Crystal record: Zn2Sc6O (Fm-3m)

Zn2Sc6O was modelled from Mg2Sc6O (Fm-3m) by replacing Mg by Zn.

r2SCAN: meta-GGA DFT (our DFT code), gave the structure
HSE06: hybrid DFT (our DFT code), relaxed for itself
PBEsol: plane-wave DFT (our DFT code), relaxed for itself

Computing times, on virtual CPUs of a shared AMD EPYC server
Method | k-points | One run
r2SCAN (our DFT code) | 6×6×6 | 20 s on 1 CPU
r2SCAN (VASP) | 6×6×6 | not given
PBEsol (our DFT code) | 6×6×6 | 14 s on 1 CPU
MS0 (VASP) | 6×6×6 | not given
r2SCAN (our DFT code, second run) | 6×6×6 | 24 s on 1 CPU
HSE06 (our DFT code) | 6×6×6 | 28 s on 6 CPUs
HSEsol (our DFT code) | 6×6×6 | 29 s on 6 CPUs
One run is the wall time to compute the 9-atom cell from scratch, at fixed geometry with those k-points, plus any analysis of its bands, orbitals and charges, which differs between methods.

A machine-learned potential finds that this structure, once disturbed, distorts and gains at least 20 meV per atom. HSE06 tends to make a metal's bands too wide and its moments too large, so a GGA is often nearer to measurement. The density of states is a broadened average over interpolated bands, and can be 20% or more from the value at the Fermi level itself.

Formation energy (eV/atom): r2SCAN gives −0.879, HSE06 gives −0.819, PBEsol gives −0.844
Volume per atom (Å³): r2SCAN gives 18.62, HSE06 gives 18.86, PBEsol gives 18.09
Bulk modulus (GPa): HSE06 gives 79, PBEsol gives 82
Density of states at E_F (states/eV per atom): r2SCAN gives 0.86, HSE06 gives 0.74, PBEsol gives 0.79
Shear modulus (GPa): HSE06 gives 55, PBEsol gives 55
Debye temperature from elasticity (K): HSE06 gives 454, PBEsol gives 453

It has no band gap in r2SCAN, and the states at the Fermi level are mainly Sc d. It has none in HSE06 or HSEsol either. The machine-learned potential MACE-MPA-0 disagrees on the shear modulus, giving 39 GPa.

At 0 K, r2SCAN finds it unstable, with imaginary vibration at the zone centre (down to 69i cm⁻¹).

The crystal is cubic (Fm-3m). Its primitive cell in fractional coordinates:
a, b, c = 6.188, 6.188, 6.188 Å; α, β, γ = 60°, 60°, 60°
O 0 0 0
Zn 0.25 0.25 0.25
Zn 0.75 0.75 0.75
Sc 0.7517 0.2483 0.2483
Sc 0.2483 0.7517 0.7517
Sc 0.2483 0.7517 0.2483
Sc 0.7517 0.2483 0.7517
Sc 0.2483 0.2483 0.7517
Sc 0.7517 0.7517 0.2483